Relaxed structures: SnGe11

Biaxial strain was applied to SnGe11 in the (010) plane. Positive strain is tensile. The atoms and the rest of the lattice relaxed, so that the only stress is the imposed one.

SnGe11 (C222), relaxed in PBEsol (GPAW):
{"group": "C222", "cell": {"a": 5.76, "b": 17.265, "c": 5.76}, "sites": [["Ge", "2b", 0, 0.5, 0], ["Ge", "4g", 0, 0.1696, 0], ["Ge", "4h", 0, 0.3328, 0.5], ["Ge", "4k", 0.25, 0.25, 0.7438], ["Ge", "8l", 0.2407, 0.413, 0.2387], ["Sn", "2d", 0, 0, 0.5]]}

SnGe11 (C222), -0.5% biaxial strain in the (010) plane, relaxed in r2SCAN (VASP):
{"group": "C222", "cell": {"a": 5.725, "b": 17.307, "c": 5.724}, "sites": [["Ge", "2b", 0, 0.5, 0], ["Ge", "4g", 0, 0.1696, 0], ["Ge", "4h", 0, 0.3327, 0.5], ["Ge", "4k", 0.25, 0.25, 0.7438], ["Ge", "8l", 0.2402, 0.4129, 0.2385], ["Sn", "2d", 0, 0, 0.5]]}

SnGe11 (C222), -0.5% biaxial strain in the (010) plane, relaxed in PBEsol (GPAW):
{"group": "C222", "cell": {"a": 5.731, "b": 17.336, "c": 5.731}, "sites": [["Ge", "2b", 0, 0.5, 0], ["Ge", "4g", 0, 0.1697, 0], ["Ge", "4h", 0, 0.3329, 0.5], ["Ge", "4k", 0.25, 0.25, 0.7437], ["Ge", "8l", 0.2407, 0.413, 0.2386], ["Sn", "2d", 0, 0, 0.5]]}

SnGe11 (C222), -1% biaxial strain in the (010) plane, relaxed in r2SCAN (VASP):
{"group": "C222", "cell": {"a": 5.696, "b": 17.366, "c": 5.695}, "sites": [["Ge", "2b", 0, 0.5, 0], ["Ge", "4g", 0, 0.1696, 0], ["Ge", "4h", 0, 0.3327, 0.5], ["Ge", "4k", 0.25, 0.25, 0.7438], ["Ge", "8l", 0.2402, 0.4128, 0.2384], ["Sn", "2d", 0, 0, 0.5]]}

SnGe11 (C222), -1% biaxial strain in the (010) plane, relaxed in PBEsol (GPAW):
{"group": "C222", "cell": {"a": 5.702, "b": 17.406, "c": 5.702}, "sites": [["Ge", "2b", 0, 0.5, 0], ["Ge", "4g", 0, 0.1697, 0], ["Ge", "4h", 0, 0.3329, 0.5], ["Ge", "4k", 0.25, 0.25, 0.7436], ["Ge", "8l", 0.2407, 0.413, 0.2385], ["Sn", "2d", 0, 0, 0.5]]}

SnGe11 (C222), -1.5% biaxial strain in the (010) plane, relaxed in r2SCAN (VASP):
{"group": "C222", "cell": {"a": 5.667, "b": 17.433, "c": 5.667}, "sites": [["Ge", "2b", 0, 0.5, 0], ["Ge", "4g", 0, 0.1696, 0], ["Ge", "4h", 0, 0.3327, 0.5], ["Ge", "4k", 0.25, 0.25, 0.7438], ["Ge", "8l", 0.2401, 0.4128, 0.2383], ["Sn", "2d", 0, 0, 0.5]]}

SnGe11 (C222), -1.5% biaxial strain in the (010) plane, relaxed in PBEsol (GPAW):
{"group": "C222", "cell": {"a": 5.673, "b": 17.476, "c": 5.674}, "sites": [["Ge", "2b", 0, 0.5, 0], ["Ge", "4g", 0, 0.1697, 0], ["Ge", "4h", 0, 0.3329, 0.5], ["Ge", "4k", 0.25, 0.25, 0.7435], ["Ge", "8l", 0.2407, 0.413, 0.2384], ["Sn", "2d", 0, 0, 0.5]]}

SnGe11 (C222), -1.5% biaxial strain in the (010) plane, other dimensions held, relaxed in r2SCAN (VASP):
{"group": "C222", "cell": {"a": 5.667, "b": 17.249, "c": 5.667}, "sites": [["Ge", "2b", 0, 0.5, 0], ["Ge", "4g", 0, 0.1697, 0], ["Ge", "4h", 0, 0.3328, 0.5], ["Ge", "4k", 0.25, 0.25, 0.7435], ["Ge", "8l", 0.2403, 0.4128, 0.2381], ["Sn", "2d", 0, 0, 0.5]]}

SnGe11 (C222), -1.5% biaxial strain in the (010) plane, other dimensions held, relaxed in PBEsol (GPAW):
{"group": "C222", "cell": {"a": 5.673, "b": 17.265, "c": 5.674}, "sites": [["Ge", "2b", 0, 0.5, 0], ["Ge", "4g", 0, 0.1698, 0], ["Ge", "4h", 0, 0.333, 0.5], ["Ge", "4k", 0.25, 0.25, 0.7433], ["Ge", "8l", 0.2407, 0.4129, 0.2383], ["Sn", "2d", 0, 0, 0.5]]}
